Crystal record: Li2AgAsS4 (I-42m)

The starting structure is a calculated one from the Alexandria database (agm004774406).

Our DFT code relaxed the cell in HSE06, with our DFT code's soft PAW datasets, plane waves to 420 eV, Gaussian smearing of 0.02 eV. A copy was also relaxed with r2SCAN (our DFT code), the machine-learned potential MACE-MPA-0+D3(BJ) and r2SCAN+rVV10 (our DFT code).

Computing times, on virtual CPUs of a shared AMD EPYC server
Method | k-points | One run
HSE06 (our DFT code) | 7×7×7 | 51 s on 6 CPUs
HSE06 (VASP) | 3×3×3 | not given
r2SCAN (our DFT code) | 7×7×7 | 59 s on 1 CPU
r2SCAN+rVV10 (our DFT code) | 7×7×7 | 74 s on 1 CPU
sX-LDA (VASP) | 4×4×4 | not given
MACE-MPA-0+D3(BJ) | n/a | under 1 s on 1 CPU
One run is the wall time to compute the 8-atom cell from scratch, at fixed geometry with those k-points, plus any analysis of its bands, orbitals and charges, which differs between methods. Semilocal runs correct the energies, forces and stresses of HSE06 (VASP) for a coarse k-mesh, and a single run's time leaves them out.

The formation energy's elemental references include the S8 molecule.

The crystal is tetragonal (I-42m). Its primitive cell in POSCAR format:
Li2AgAsS4
1.0
-2.836 2.836 5.2215
2.836 -2.836 5.2215
2.836 2.836 -5.2215
Li S As Ag
2 4 1 1
Direct
0.25 0.75 0.5
0.75 0.25 0.5
0.158 0.5946 0
0.4054 0.4054 0.5634
0.5946 0.158 0
0.842 0.842 0.4366
0.5 0.5 0
0 0 0

Li has 4 S at 2.41 Å; Ag has 4 S at 2.60 Å; As has 4 S at 2.18 Å.

Property | HSE06 | r2SCAN | MACE-MPA-0+D3(BJ) | r2SCAN+rVV10
Band gap (eV) | 2.63 | 1.73 | n/a | 1.72
Formation energy (eV/atom) | −0.683 | −0.711 | −0.660 | −0.739
Volume per atom (Å³) | 21.00 | 20.84 | 20.15 | 20.46
Bulk modulus (GPa) | n/a | n/a | 37 | n/a
Harmonic-mean electron mass (m_e) | n/a | 0.623 | n/a | 0.597
Harmonic-mean hole mass (m_e) | n/a | 1.28 | n/a | 1.24
Shear modulus (GPa) | n/a | n/a | 12 | n/a

In HSE06 the gap is indirect.

At 0 K, PBEsol in our DFT code finds no imaginary vibration at the zone centre.